Relaxed structures: Cs2IrF6

Biaxial strain was applied to Cs2IrF6 in the (111) plane. Positive strain is tensile. Indices refer to the conventional cell of the ordered crystal (Fm-3m). The atoms and the rest of the lattice relaxed, so that the only stress is the imposed one.

Cs2IrF6 (Fm-3m), +1% biaxial strain in the (111) plane, spin-polarized, relaxed in r2SCAN (VASP):
{"group": "R-3m", "cell": {"a": 6.435, "c": 15.457}, "sites": [["Cs", "6c", 0, 0, 0.2516], ["F", "18h", 0.046, 0.523, 0.7397], ["Ir", "3a", 0, 0, 0]]}

Cs2IrF6 (Fm-3m), +1% biaxial strain in the (111) plane, spin-polarized, relaxed in PBEsol (Quantum ESPRESSO):
{"group": "R-3m", "cell": {"a": 6.411, "c": 15.404}, "sites": [["Cs", "6c", 0, 0, 0.2513], ["F", "18h", 0.0462, 0.5231, 0.7395], ["Ir", "3a", 0, 0, 0]]}

Cs2IrF6 (Fm-3m), +2% biaxial strain in the (111) plane, spin-polarized, relaxed in r2SCAN (VASP):
{"group": "R-3m", "cell": {"a": 6.499, "c": 15.315}, "sites": [["Cs", "6c", 0, 0, 0.2531], ["F", "18h", 0.0485, 0.5243, 0.7402], ["Ir", "3a", 0, 0, 0]]}

Cs2IrF6 (Fm-3m), +2% biaxial strain in the (111) plane, spin-polarized, relaxed in PBEsol (Quantum ESPRESSO):
{"group": "R-3m", "cell": {"a": 6.475, "c": 15.259}, "sites": [["Cs", "6c", 0, 0, 0.2526], ["F", "18h", 0.0486, 0.5243, 0.74], ["Ir", "3a", 0, 0, 0]]}

Cs2IrF6 (Fm-3m), +3% biaxial strain in the (111) plane, spin-polarized, relaxed in r2SCAN (VASP):
{"group": "R-3m", "cell": {"a": 6.563, "c": 15.145}, "sites": [["Cs", "6c", 0, 0, 0.2539], ["F", "18h", 0.0493, 0.5246, 0.74], ["Ir", "3a", 0, 0, 0]]}

Cs2IrF6 (Fm-3m), +3% biaxial strain in the (111) plane, spin-polarized, relaxed in PBEsol (Quantum ESPRESSO):
{"group": "R-3m", "cell": {"a": 6.538, "c": 15.112}, "sites": [["Cs", "6c", 0, 0, 0.254], ["F", "18h", 0.0508, 0.5254, 0.7404], ["Ir", "3a", 0, 0, 0]]}

Cs2IrF6 (Fm-3m), +3% biaxial strain in the (111) plane, other dimensions held, spin-polarized, relaxed in r2SCAN (VASP):
{"group": "R-3m", "cell": {"a": 6.563, "c": 15.607}, "sites": [["Cs", "6c", 0, 0, 0.2521], ["F", "18h", 0.0513, 0.5256, 0.7389], ["Ir", "3a", 0, 0, 0]]}

Cs2IrF6 (Fm-3m), +3% biaxial strain in the (111) plane, other dimensions held, spin-polarized, relaxed in PBEsol (Quantum ESPRESSO):
{"group": "R-3m", "cell": {"a": 6.538, "c": 15.549}, "sites": [["Cs", "6c", 0, 0, 0.2516], ["F", "18h", 0.0514, 0.5257, 0.7387], ["Ir", "3a", 0, 0, 0]]}
